Relaxed structures: PtNiSi2

One point defect at a time was put into PtNiSi2: Si vacancy (next to 2 Ni, 4 Pt and 4 Si); Ni vacancy; Ni-on-Pt antisite. The perfect cell has 32 atoms. Its lattice was held, and the atoms relaxed.

A neutral Si vacancy (next to 2 Ni, 4 Pt and 4 Si) in PtNiSi2 (P4mm), 32-atom cell, relaxed in LDA (VASP):
{"group": "I4mm", "cell": {"a": 9.202, "c": 9.647}, "sites": [["Ni", "2a", 0, 0, 0.1573], ["Ni", "2a", 0, 0, 0.6823], ["Ni", "4b", 0, 0.5, 0.1597], ["Ni", "8c", 0.2476, 0.2476, 0.1632], ["Pt", "8d", 0, 0.2494, 0.33], ["Pt", "8d", 0, 0.2542, 0.8294], ["Si", "2a", 0, 0, 0.9256], ["Si", "4b", 0, 0.5, 0.4254], ["Si", "8c", 0.2453, 0.2453, 0.4246], ["Si", "8d", 0, 0.2285, 0.5803], ["Si", "8d", 0, 0.2505, 0.0824]]}

A neutral Ni vacancy in PtNiSi2 (P4mm), 32-atom cell, relaxed in LDA (VASP):
{"group": "I4mm", "cell": {"a": 9.202, "c": 9.647}, "sites": [["Ni", "2a", 0, 0, 0.6657], ["Ni", "4b", 0, 0.5, 0.163], ["Ni", "8c", 0.2472, 0.2472, 0.1615], ["Pt", "8d", 0, 0.2456, 0.3287], ["Pt", "8d", 0, 0.2502, 0.8285], ["Si", "2a", 0, 0, 0.4298], ["Si", "2a", 0, 0, 0.9389], ["Si", "4b", 0, 0.5, 0.4247], ["Si", "8c", 0.2493, 0.2493, 0.4234], ["Si", "8d", 0, 0.25, 0.0819], ["Si", "8d", 0, 0.2504, 0.5828]]}

A neutral Ni-on-Pt antisite in PtNiSi2 (P4mm), 32-atom cell, relaxed in LDA (VASP):
{"group": "I4mm", "cell": {"a": 9.202, "c": 9.647}, "sites": [["Ni", "2a", 0, 0, 0.3311], ["Ni", "8d", 0, 0.2457, 0.1651], ["Ni", "8d", 0, 0.2503, 0.662], ["Pt", "2a", 0, 0, 0.8281], ["Pt", "4b", 0, 0.5, 0.33], ["Pt", "8c", 0.2485, 0.2485, 0.3294], ["Si", "2a", 0, 0, 0.0888], ["Si", "2a", 0, 0, 0.5746], ["Si", "4b", 0, 0.5, 0.0821], ["Si", "8c", 0.2487, 0.2487, 0.0828], ["Si", "8d", 0, 0.2425, 0.4237], ["Si", "8d", 0, 0.2496, 0.9255]]}
